Relaxed structures: HfS2

Biaxial strain was applied to HfS2 in the (0001) plane. Positive strain is tensile. The atoms and the rest of the lattice relaxed, so that the only stress is the imposed one.

HfS2 (P-3m1), -2% biaxial strain in the (0001) plane, relaxed in PBE+D3(BJ) (VASP):
{"group": "P-3m1", "cell": {"a": 3.526, "c": 5.796}, "sites": [["Hf", "1a", 0, 0, 0], ["S", "2d", "1/3", "2/3", 0.2565]]}

HfS2 (P-3m1), -1% biaxial strain in the (0001) plane, relaxed in PBE+D3(BJ) (VASP):
{"group": "P-3m1", "cell": {"a": 3.562, "c": 5.776}, "sites": [["Hf", "1a", 0, 0, 0], ["S", "2d", "1/3", "2/3", 0.2546]]}

HfS2 (P-3m1), +1% biaxial strain in the (0001) plane, relaxed in PBE+D3(BJ) (VASP):
{"group": "P-3m1", "cell": {"a": 3.634, "c": 5.733}, "sites": [["Hf", "1a", 0, 0, 0], ["S", "2d", "1/3", "2/3", 0.2508]]}

HfS2 (P-3m1), +2% biaxial strain in the (0001) plane, relaxed in PBE+D3(BJ) (VASP):
{"group": "P-3m1", "cell": {"a": 3.67, "c": 5.709}, "sites": [["Hf", "1a", 0, 0, 0], ["S", "2d", "1/3", "2/3", 0.2489]]}

HfS2 (P-3m1), +2% biaxial strain in the (0001) plane, other dimensions held, relaxed in PBE+D3(BJ) (VASP):
{"group": "P-3m1", "cell": {"a": 3.67, "c": 5.756}, "sites": [["Hf", "1a", 0, 0, 0], ["S", "2d", "1/3", "2/3", 0.2472]]}
